Relaxed structures: K2TeI4

In K2TeI4, a fraction x of the I atoms was replaced by Br. Every composition used one cell of 7 atoms with 4 of these sites, and the atoms and the lattice relaxed.

K2TeI4 (I4/mmm), relaxed in HSE06 (VASP):
{"group": "I4/mmm", "cell": {"a": 8.381, "c": 9.27}, "sites": [["I", "8h", 0.2495, 0.2495, 0], ["K", "4d", 0, 0.5, 0.25], ["Te", "2a", 0, 0, 0]]}

K2TeI4 (I4/mmm), relaxed in PBEsol (VASP):
{"group": "I4/mmm", "cell": {"a": 8.194, "c": 8.96}, "sites": [["I", "8h", 0.2449, 0.2449, 0.5], ["K", "4d", 0, 0.5, 0.25], ["Te", "2a", 0, 0, 0]]}

K2TeI4 (I4/mmm), relaxed in AM05 (ABINIT):
{"group": "I4/mmm", "cell": {"a": 8.366, "c": 9.353}, "sites": [["I", "8h", 0.2497, 0.2497, 0.5], ["K", "4d", 0, 0.5, 0.25], ["Te", "2a", 0, 0, 0]]}

K2TeI4 (I4/mmm), relaxed in TM (VASP):
{"group": "I4/mmm", "cell": {"a": 8.209, "c": 8.773}, "sites": [["I", "8h", 0.2449, 0.2449, 0.5], ["K", "4d", 0, 0.5, 0.25], ["Te", "2a", 0, 0, 0]]}

K2TeI4 (I4/mmm), relaxed in PBEsol+D3 (SIESTA):
{"group": "I4/mmm", "cell": {"a": 8.16, "c": 8.76}, "sites": [["I", "8h", 0.2417, 0.2417, 0.5], ["K", "4d", 0, 0.5, 0.25], ["Te", "2a", 0, 0, 0]]}

K2TeI3Br (Fmm2), relaxed in PBEsol (VASP):
{"group": "Fmm2", "cell": {"a": 8.846, "b": 10.987, "c": 11.786}, "sites": [["Br", "4a", 0, 0, 0.7597], ["I", "4a", 0, 0, 0.2443], ["I", "8c", 0, 0.231, 0.4999], ["K", "8b", 0.25, 0.25, 0.2504], ["Te", "4a", 0, 0, 0.9955]]}

K2TeI3Br (Fmm2), relaxed in r2SCAN (VASP):
{"group": "Fmm2", "cell": {"a": 8.936, "b": 11.107, "c": 12.047}, "sites": [["Br", "4a", 0, 0, 0.7628], ["I", "4a", 0, 0, 0.2403], ["I", "8c", 0, 0.2316, 0.4998], ["K", "8b", 0.25, 0.25, 0.251], ["Te", "4a", 0, 0, 0.9953]]}

K2TeI2Br2 (Fmmm), relaxed in PBEsol (VASP):
{"group": "Fmmm", "cell": {"a": 8.714, "b": 10.171, "c": 11.983}, "sites": [["Br", "8i", 0, 0, 0.2302], ["I", "8h", 0, 0.2094, 0.5], ["K", "8f", 0.25, 0.25, 0.25], ["Te", "4a", 0, 0, 0]]}

K2TeI2Br2 (Fmmm), relaxed in r2SCAN (VASP):
{"group": "Fmmm", "cell": {"a": 8.78, "b": 10.35, "c": 12.182}, "sites": [["Br", "8i", 0, 0, 0.2278], ["I", "8h", 0, 0.2124, 0.5], ["K", "8f", 0.25, 0.25, 0.25], ["Te", "4a", 0, 0, 0]]}

K2TeI2Br2 (Fmmm), relaxed in AM05 (ABINIT):
{"group": "Fmmm", "cell": {"a": 9.035, "b": 10.554, "c": 12.112}, "sites": [["Br", "8i", 0, 0, 0.2281], ["I", "8h", 0, 0.2199, 0.5], ["K", "8f", 0.25, 0.25, 0.25], ["Te", "4a", 0, 0, 0]]}

K2TeI2Br2 (Fmmm), relaxed in TM (VASP):
{"group": "Fmmm", "cell": {"a": 8.519, "b": 10.197, "c": 11.997}, "sites": [["Br", "8i", 0, 0, 0.2303], ["I", "8h", 0, 0.2094, 0.5], ["K", "8f", 0.25, 0.25, 0.25], ["Te", "4a", 0, 0, 0]]}

K2TeI2Br2 (Fmmm), relaxed in PBEsol+D3 (SIESTA):
{"group": "Fmmm", "cell": {"a": 8.564, "b": 10.033, "c": 12.027}, "sites": [["Br", "8i", 0, 0, 0.2312], ["I", "8h", 0, 0.2026, 0.5], ["K", "8f", 0.25, 0.25, 0.25], ["Te", "4a", 0, 0, 0]]}

K2TeIBr3 (Fmm2), relaxed in PBEsol (VASP):
{"group": "Fmm2", "cell": {"a": 8.592, "b": 11.473, "c": 10.488}, "sites": [["Br", "4a", 0, 0, 0.2657], ["Br", "8c", 0, 0.2401, 0.0017], ["I", "4a", 0, 0, 0.7224], ["K", "8b", 0.25, 0.25, 0.2531], ["Te", "4a", 0, 0, 0.0023]]}

K2TeIBr3 (Fmm2), relaxed in r2SCAN (VASP):
{"group": "Fmm2", "cell": {"a": 8.646, "b": 11.683, "c": 10.585}, "sites": [["Br", "4a", 0, 0, 0.2656], ["Br", "8c", 0, 0.2372, 0.0015], ["I", "4a", 0, 0, 0.7234], ["K", "8b", 0.25, 0.25, 0.2528], ["Te", "4a", 0, 0, 0.0025]]}

K2TeBr4 (I4/mmm), relaxed in HSE06 (VASP):
{"group": "I4/mmm", "cell": {"a": 7.786, "c": 8.703}, "sites": [["Br", "8h", 0.2494, 0.2494, 0], ["K", "4d", 0, 0.5, 0.25], ["Te", "2a", 0, 0, 0]]}

K2TeBr4 (I4/mmm), relaxed in PBEsol (VASP):
{"group": "I4/mmm", "cell": {"a": 7.622, "c": 8.46}, "sites": [["Br", "8h", 0.245, 0.245, 0.5], ["K", "4d", 0, 0.5, 0.25], ["Te", "2a", 0, 0, 0]]}

K2TeBr4 (I4/mmm), relaxed in AM05 (ABINIT):
{"group": "I4/mmm", "cell": {"a": 7.773, "c": 8.773}, "sites": [["Br", "8h", 0.2496, 0.2496, 0.5], ["K", "4d", 0, 0.5, 0.25], ["Te", "2a", 0, 0, 0]]}

K2TeBr4 (I4/mmm), relaxed in TM (VASP):
{"group": "I4/mmm", "cell": {"a": 7.614, "c": 8.239}, "sites": [["Br", "8h", 0.2441, 0.2441, 0.5], ["K", "4d", 0, 0.5, 0.25], ["Te", "2a", 0, 0, 0]]}

K2TeBr4 (I4/mmm), relaxed in PBEsol+D3 (SIESTA):
{"group": "I4/mmm", "cell": {"a": 7.593, "c": 8.359}, "sites": [["Br", "8h", 0.2417, 0.2417, 0.5], ["K", "4d", 0, 0.5, 0.25], ["Te", "2a", 0, 0, 0]]}
